Computed properties of TiNbS4 (P3m1)

TiNbS4 was modelled from TiSnS4 (P3m1; itself made from SnS2 by substitution) by replacing Sn by Nb.

VASP relaxed the cell in PBE+D3(BJ), with PBE PAW potentials (S, Ti_sv, Nb_sv), a 450 eV cutoff, Gaussian smearing of 0.1 eV.

Computing times, on virtual CPUs of a shared server
Method | k-points | One run
PBE+D3(BJ) (VASP) | 11×11×3 | 85 s on 1 CPU
One run is the wall time to compute the 6-atom cell from scratch, at fixed geometry with those k-points, plus any analysis of its bands, orbitals and charges, which differs between methods.

The density of states is a broadened average over interpolated bands, and can be 20% or more from the value at the Fermi level itself. The formation energy's elemental references include the S8 molecule.

The crystal is trigonal, P3m1 (No. 156), with a = 3.337 Å, c = 11.515 Å. Its sites are S 1c (2/3, 1/3, 0.2406), 1b (1/3, 2/3, 0.7503), 1a (0, 0, 0.0007), 1a (0, 0, 0.5088); Ti 1c (2/3, 1/3, 0.8750); Nb 1b (1/3, 2/3, 0.3746).

Property | PBE+D3(BJ)
Formation energy (eV/atom) | −1.269
Volume per atom (Å³) | 18.51
Density of states at E_F (states/eV per atom) | 0.40

It has no band gap in PBE+D3(BJ), and the states at the Fermi level are mainly Nb d, Ti d and S p.

A sample of this composition has been made, with a cell that fits P-3m1 (Hotje et al., 2005).